Relaxed structures: SrHgAs2O7

The amount of S in SrHgAs2O7 was varied, by putting it in place of one O atom (site 3 of 7) in cells of 44 and 22 atoms. In each cell the atoms and the lattice relaxed.

S substituting for O (site 3 of 7) in SrHgAs2O7 (P-1), 3.57% S, relaxed in HSE06:
44
Lattice="4.8402 7.29 0.1173 1.0312 -5.7652 -7.6048 -5.9387 1.4293 -7.5743" pbc="T T T"
Hg -0.995 1.545 -14.358
O -2.385 1.513 -12.615
O 0.72 1.821 -12.515
Sr -4.105 -3.069 -12.085
O -4.124 -0.478 -11.778
O -0.791 -2.394 -11.022
Sr -0.79 0.141 -10.907
O -0.87 2.576 -10.101
O 2.328 2.871 -10.096
As -1.032 -3.677 -9.995
As -2.253 3.503 -9.986
O 1.82 -2.136 -9.33
S 0.406 5.081 -9.211
O 3.555 0.012 -8.705
O 0.763 0.344 -8.574
As 2.073 -0.729 -8.491
O -2.338 0.156 -8.546
O -1.085 -2.93 -8.385
O -2.338 4.171 -8.348
As -3.811 -0.568 -8.213
O -5.115 0.515 -8.205
Hg 0.965 2.76 -8.229
O 2.077 -1.372 -6.851
Hg -0.943 0.112 -6.758
As -2.108 3.641 -6.697
O -0.775 2.602 -6.593
As 3.792 3.769 -6.615
O 5.137 2.744 -6.501
O 1.171 5.975 -6.534
O -3.554 2.851 -6.383
O 2.355 2.953 -6.361
O -0.834 -2.131 -5.857
O -1.853 5.05 -5.859
As 2.06 -0.65 -5.253
O 0.757 0.41 -5.212
As 1.069 6.646 -4.913
O -2.295 0.103 -4.817
Sr 0.825 2.814 -4.199
O 0.816 5.341 -3.925
O 3.73 3.381 -3.439
Sr 4.075 5.899 -3.215
O 2.236 1.25 -2.583
O -0.737 1.064 -2.408
Hg 0.921 1.513 -0.688

S substituting for O (site 3 of 7) in SrHgAs2O7 (P-1), 3.57% S, relaxed in PBEsol:
44
Lattice="4.8044 7.2217 0.1302 1.0451 -5.74 -7.5343 -5.9066 1.4088 -7.4783" pbc="T T T"
Hg -0.962 1.487 -14.212
O -2.32 1.52 -12.43
O 0.712 1.79 -12.386
Sr -4.129 -3.059 -11.927
O -4.042 -0.503 -11.559
O -0.792 -2.396 -10.961
Sr -0.764 0.113 -10.788
O -0.837 2.528 -9.994
O 2.279 2.777 -10.027
As -1.035 -3.685 -9.917
As -2.25 3.442 -9.898
S 0.352 4.956 -9.059
O 3.566 0.027 -8.639
O -2.291 0.175 -8.524
O 0.746 0.328 -8.486
As 2.083 -0.746 -8.412
O -1.111 -2.892 -8.301
As -3.767 -0.57 -8.16
O -5.092 0.524 -8.197
O -2.381 4.142 -8.245
Hg 0.972 2.693 -8.105
O 2.107 -1.419 -6.761
Hg -0.926 0.067 -6.705
As -2.113 3.582 -6.584
O -0.765 2.537 -6.461
As 3.76 3.701 -6.511
O 5.105 2.647 -6.418
O 1.212 5.902 -6.447
O -3.565 2.77 -6.261
O 2.311 2.88 -6.226
O -0.777 -2.119 -5.761
O -1.844 5.01 -5.749
As 2.085 -0.648 -5.158
O 0.744 0.389 -5.112
As 1.083 6.609 -4.816
O -2.224 0.13 -4.734
Sr 0.757 2.778 -4.155
O 0.812 5.296 -3.815
O 3.736 3.359 -3.447
Sr 4.114 5.855 -3.146
O 2.194 1.211 -2.62
O -0.719 1.051 -2.379
O 0.749 3.579 -1.723
Hg 0.928 1.514 -0.661

S substituting for O (site 3 of 7) in SrHgAs2O7 (P-1), 7.14% S, relaxed in HSE06 (doubtful: two programs disagree under PBEsol):
22
Lattice="-6.0099 -0.1356 -0.1605 -0.9759 7.1582 0.21 -0.1587 1.3021 -7.7464" pbc="T T T"
As -2.27 3.418 -6.937
O -0.972 2.345 -6.753
O -4.792 5.638 -6.821
Hg -2.038 7.107 -6.811
O -3.725 2.697 -6.532
O -1.897 4.851 -6.176
As -4.941 6.277 -5.193
O -6.306 7.247 -5.18
O -3.451 6.984 -4.926
Sr -5.36 2.444 -4.588
O -5.265 4.968 -4.236
O -1.973 3.277 -3.511
Sr -1.837 5.744 -3.372
O -3.708 1.223 -2.856
O -0.862 0.964 -2.679
As -2.223 1.922 -2.574
S -5.632 3.511 -1.718
O -3.266 5.715 -1.005
O -2.352 2.504 -0.886
Hg -4.96 1.372 -0.741
As -4.769 5.1 -0.63
O -5.991 6.267 -0.541

S substituting for O (site 3 of 7) in SrHgAs2O7 (P-1), 7.14% S, relaxed in PBEsol (doubtful: two programs disagree under PBEsol):
22
Lattice="-5.9621 -0.1243 -0.123 -0.9819 7.1382 0.1833 -0.1161 1.3288 -7.5914" pbc="T T T"
As -2.225 3.434 -6.751
O -4.682 5.634 -6.68
Hg -1.974 7.083 -6.715
O -0.906 2.356 -6.586
O -3.683 2.676 -6.354
O -1.836 4.866 -5.954
O -6.25 7.266 -5.061
As -4.842 6.327 -5.049
O -3.344 7.069 -4.806
Sr -5.34 2.484 -4.487
O -5.137 5.015 -4.054
O -1.974 3.261 -3.514
Sr -1.771 5.73 -3.312
O -3.718 1.191 -2.825
O -0.829 0.966 -2.6
As -2.223 1.907 -2.546
S -5.667 3.478 -1.684
O -3.223 5.729 -1.054
O -2.386 2.566 -0.854
Hg -4.938 1.383 -0.703
As -4.732 5.089 -0.658
O -5.983 6.259 -0.593

S substituting for O (site 3 of 7) in SrHgAs2O7 (P-1), 7.14% S, relaxed in r2SCAN (doubtful: two programs disagree under PBEsol):
22
Lattice="-5.9576 -0.1355 -0.1215 -0.9683 7.172 0.1777 -0.1108 1.3429 -7.6425" pbc="T T T"
As -2.22 3.454 -6.803
Hg -1.949 7.131 -6.76
O -4.659 5.694 -6.742
O -0.907 2.388 -6.639
O -3.67 2.707 -6.409
O -1.841 4.881 -6.014
As -4.821 6.35 -5.109
O -6.223 7.278 -5.102
O -3.345 7.109 -4.864
Sr -5.305 2.479 -4.514
O -5.088 5.031 -4.139
O -1.994 3.243 -3.509
Sr -1.781 5.74 -3.346
O -3.702 1.176 -2.807
O -0.836 0.96 -2.599
As -2.219 1.899 -2.54
S -5.647 3.543 -1.699
O -3.211 5.74 -1.061
O -2.369 2.541 -0.854
Hg -4.961 1.403 -0.721
As -4.716 5.129 -0.657
O -5.941 6.298 -0.562
